Relaxed structures: Zr6C5

One point defect at a time was put into Zr6C5: C vacancy (site 1 of 3); C vacancy (site 3 of 3); B interstitial. The perfect cell has 33 atoms. Its lattice was held, and the atoms relaxed.

A neutral C vacancy (site 1 of 3) in Zr6C5 (C2/m), 33-atom cell, relaxed in r2SCAN:
{"group": "C2/m", "cell": {"a": 11.066, "b": 10.002, "c": 9.455, "beta": 115.26}, "sites": [["C", "4g", 0, 0.3309, 0], ["C", "4h", 0, 0.3329, 0.5], ["C", "4i", 0.1668, 0.5, 0.3339], ["C", "8j", 0.1657, 0.1671, 0.3311], ["C", "8j", 0.1683, 0.1672, 0.836], ["Zr", "4i", 0.0008, 0, 0.2513], ["Zr", "4i", 0.1669, 0.5, 0.0955], ["Zr", "4i", 0.1672, 0.5, 0.5719], ["Zr", "8j", 0.0054, 0.325, 0.2548], ["Zr", "8j", 0.1666, 0.179, 0.0813], ["Zr", "8j", 0.1714, 0.1737, 0.5876]]}

A neutral C vacancy (site 1 of 3) in Zr6C5 (C2/m), 33-atom cell, relaxed in PBEsol:
{"group": "C2/m", "cell": {"a": 10.97, "b": 9.908, "c": 9.366, "beta": 115.29}, "sites": [["C", "4g", 0, 0.3308, 0], ["C", "4h", 0, 0.3329, 0.5], ["C", "4i", 0.1669, 0.5, 0.3338], ["C", "8j", 0.1657, 0.1672, 0.3311], ["C", "8j", 0.1683, 0.1672, 0.836], ["Zr", "4i", 0.0007, 0, 0.2518], ["Zr", "4i", 0.1668, 0.5, 0.0945], ["Zr", "4i", 0.167, 0.5, 0.5728], ["Zr", "8j", 0.0048, 0.3257, 0.2543], ["Zr", "8j", 0.1666, 0.1779, 0.0816], ["Zr", "8j", 0.1712, 0.1731, 0.5872]]}

A neutral C vacancy (site 3 of 3) in Zr6C5 (C2/m), 33-atom cell, relaxed in r2SCAN:
32
Lattice="0.9546 -5.001 5.4501 0.9546 5.001 5.4501 -7.7265 0 5.45" pbc="T T T"
C -0.969 1.667 2.725
Zr -0.103 -0.005 4.145
Zr 0.037 3.27 4.097
Zr -0.039 -3.265 4.17
Zr -5.847 -0.049 4.197
C -1.939 -3.315 5.45
C -7.717 -0.012 5.458
C -1.939 0.002 5.45
C -1.939 3.323 5.45
Zr -3.839 -3.265 6.73
Zr -1.017 -1.733 6.8
Zr -3.775 -0.005 6.756
Zr -1.018 1.743 6.788
Zr -3.915 3.27 6.803
Zr -0.894 4.994 6.76
C -2.937 -1.688 8.172
C -2.909 1.667 8.175
C 0.013 3.313 8.178
Zr -1.906 -3.258 9.563
Zr -4.76 -1.694 9.597
Zr -2.03 -0.007 9.591
Zr -4.798 1.74 9.563
Zr -1.906 3.268 9.55
C -3.887 -3.32 10.894
C -6.76 -1.672 10.893
C -3.887 -0.012 10.892
C -6.763 1.681 10.907
C -3.89 3.329 10.907
Zr -5.852 -3.261 12.237
Zr -5.758 -0.049 12.153
Zr -5.89 3.307 12.203
C -4.848 -1.626 13.625

A neutral C vacancy (site 3 of 3) in Zr6C5 (C2/m), 33-atom cell, relaxed in PBEsol:
32
Lattice="0.9459 -4.9542 5.4027 0.9459 4.9542 5.4027 -7.6514 0 5.4018" pbc="T T T"
C -0.96 1.65 2.701
Zr -0.037 -3.242 4.13
Zr -0.095 -0.005 4.104
Zr 0.033 3.245 4.063
Zr -5.784 -0.046 4.153
C -1.92 -3.287 5.402
C -7.641 -0.012 5.41
C -1.92 0.001 5.402
C -1.92 3.293 5.402
Zr -3.803 -3.242 6.675
Zr -1.003 -1.711 6.74
Zr -3.745 -0.005 6.7
Zr -1.005 1.721 6.729
Zr -3.873 3.245 6.742
Zr -0.891 4.948 6.705
C -2.908 -1.672 8.1
C -2.88 1.65 8.104
C 0.014 3.283 8.107
Zr -1.889 -3.233 9.478
Zr -4.721 -1.673 9.509
Zr -2.003 -0.006 9.502
Zr -4.755 1.717 9.478
Zr -1.891 3.243 9.467
C -3.848 -3.288 10.797
C -6.695 -1.657 10.797
C -3.85 -0.012 10.797
C -6.697 1.666 10.812
C -3.85 3.297 10.812
Zr -5.79 -3.237 12.132
Zr -5.707 -0.046 12.053
Zr -5.824 3.281 12.1
C -4.8 -1.608 13.506

A neutral B interstitial in Zr6C5 (C2/m), 33-atom cell, relaxed in r2SCAN:
{"group": "C2/m", "cell": {"a": 11.066, "b": 10.002, "c": 9.455, "beta": 115.26}, "sites": [["B", "2a", 0, 0, 0], ["C", "2c", 0, 0, 0.5], ["C", "4g", 0, 0.3362, 0], ["C", "4h", 0, 0.332, 0.5], ["C", "4i", 0.163, 0.5, 0.8309], ["C", "8j", 0.1653, 0.1687, 0.8312], ["C", "8j", 0.1681, 0.1679, 0.3363], ["Zr", "4i", 0, 0, 0.2552], ["Zr", "4i", 0.1655, 0.5, 0.0722], ["Zr", "4i", 0.1656, 0.5, 0.5945], ["Zr", "8j", 0.0053, 0.3262, 0.7549], ["Zr", "8j", 0.1627, 0.1734, 0.5792], ["Zr", "8j", 0.1679, 0.1709, 0.0857]]}

A neutral B interstitial in Zr6C5 (C2/m), 33-atom cell, relaxed in PBEsol:
{"group": "C2/m", "cell": {"a": 10.97, "b": 9.908, "c": 9.366, "beta": 115.29}, "sites": [["B", "2d", 0, 0.5, 0.5], ["C", "2b", 0, 0.5, 0], ["C", "4g", 0, 0.1681, 0], ["C", "4h", 0, 0.164, 0.5], ["C", "4i", 0.1634, 0, 0.3311], ["C", "8j", 0.1653, 0.3314, 0.3314], ["C", "8j", 0.168, 0.3323, 0.836], ["Zr", "4i", 0.0002, 0.5, 0.7556], ["Zr", "4i", 0.1655, 0, 0.0935], ["Zr", "4i", 0.1658, 0, 0.5732], ["Zr", "8j", 0.0049, 0.1731, 0.2545], ["Zr", "8j", 0.163, 0.3271, 0.0795], ["Zr", "8j", 0.1683, 0.3291, 0.5858]]}
